Orthorhombic PbSi3C4 from first principles

This crystal was derived from SnSi3C4 (Amm2; itself made from SiC by substitution) by replacing Sn by Pb.

Structure relaxed by PBEsol in the program VASP. Also run on that structure: GLLB-SC (GPAW). Relaxed separately: the machine-learned potential PET-MAD-S 1.6.

Computing times, on virtual CPUs of a shared server
Method | k-points | One run
PBEsol (VASP) | 8×5×5 | not given
GLLB-SC (GPAW) | 8×5×5 | 60 s on 2 CPUs
PET-MAD-S 1.6 | n/a | under 1 s on 1 CPU
One run is the wall time to compute the 8-atom cell from scratch, at fixed geometry with those k-points, plus any analysis of its bands, orbitals and charges, which differs between methods.

Spin-orbit coupling is left out of the properties listed below, though the crystal holds Pb. The formation energy's elemental references include diamond-cubic C.

The crystal is orthorhombic (Amm2). Its primitive cell in POSCAR format:
PbSi3C4
1.0
-3.2306 0 0
0 4.59 3.2513
0 4.59 -3.2513
C Si Pb
4 3 1
Direct
0 0.0003 0.0003
0 0.4733 0.4733
0.5 0.0363 0.4879
0.5 0.4879 0.0363
0 0.6199 0.1286
0 0.1286 0.6199
0.5 0.1276 0.1276
0.5 0.6262 0.6262

Si has 4 C at 1.84 to 2.02 Å; Pb has 4 C at 2.14 to 2.18 Å.

Band gap (eV): PBEsol gives 0.55, GLLB-SC gives 1.46
Formation energy (eV/atom): PBEsol gives 0.331, PET-MAD-S 1.6 gives 0.331
Volume per atom (Å³): PBEsol gives 12.05, PET-MAD-S 1.6 gives 12.22
Bulk modulus (GPa): PBEsol gives 182, PET-MAD-S 1.6 gives 169
Harmonic-mean electron mass (m_e): PBEsol gives 0.303, GLLB-SC gives 0.316
Harmonic-mean hole mass (m_e): PBEsol gives 0.38, GLLB-SC gives 0.40

In PBEsol the gap is indirect; the valence edge is mainly C p; the conduction edge is mainly C s and Si p. The tight-binding model GFN1-xTB disagrees on the harmonic-mean hole mass, giving 0.96 m_e.

At 0 K, PBEsol finds no imaginary vibration at the zone centre. In PBEsol it is unstable against its elements.